Computed properties of MgTi4Ag2Zn (R-3m)

This crystal was built from MgSc4Ag2Zn (R-3m) by replacing Sc by Ti.

Method
Structure relaxed by r2SCAN in our DFT code. Relaxed separately: the hybrid HSE06 (our DFT code) and PBEsol (our DFT code).

Computing times, on virtual CPUs of a shared AMD EPYC server
Method | k-points | One run
r2SCAN (our DFT code) | 9×9×9 | 1.7 min on 2 CPUs
PBEsol (our DFT code) | 9×9×9 | 89 s on 2 CPUs
r2SCAN+D3(BJ) (our DFT code) | 9×9×9 | 63 s on 2 CPUs
HSE06 (our DFT code) | 7×7×7 | 90 s on 12 CPUs
One run is the wall time to compute the 8-atom cell from scratch, at fixed geometry with those k-points, plus any analysis of its bands, orbitals and charges, which differs between methods.

r2SCAN tends to overstate a metal's moments. HSE06 tends to make a metal's bands too wide and its moments too large, so a GGA is often nearer to measurement. The density of states is a broadened average over interpolated bands, and can be 20% or more from the value at the Fermi level itself. The spins were started parallel, and another order may lie lower.

Structure
The crystal is trigonal (R-3m). Its primitive cell in POSCAR format:
MgTi4Ag2Zn
1.0
2.3052 3.9927 0
-2.3052 3.9927 0
0 -2.6618 7.5142
Mg Ti Zn Ag
1 4 1 2
Direct
0 0 0
0.1341 0.1341 0.4024
0.8659 0.8659 0.5976
0.3872 0.3872 0.1615
0.6128 0.6128 0.8385
0.5 0.5 0.5
0.2639 0.2639 0.7917
0.7361 0.7361 0.2083

Stability
At 0 K, PBEsol finds almost no stiffness against one strain. In r2SCAN it is unstable against its elements.

Properties
Property | Method and value
Formation energy (eV/atom) | r2SCAN gives 0.056, PBEsol gives 0.080
Spin moment per atom (μB) | r2SCAN gives 0.35, HSE06 gives 0.51, PBEsol gives 0.25
Volume per atom (Å³) | r2SCAN gives 17.29, PBEsol gives 16.79
Bulk modulus (GPa) | r2SCAN gives 103
Density of states at E_F (states/eV per atom) | r2SCAN gives 0.75, HSE06 gives 0.50, PBEsol gives 0.96
Shear modulus (GPa) | r2SCAN gives 27

It has no band gap in r2SCAN, and the states at the Fermi level are mainly Ti d. It has none in HSE06 either. VdW-DF2 in the program VASP disagrees on the volume per atom, giving 18.54 Å³.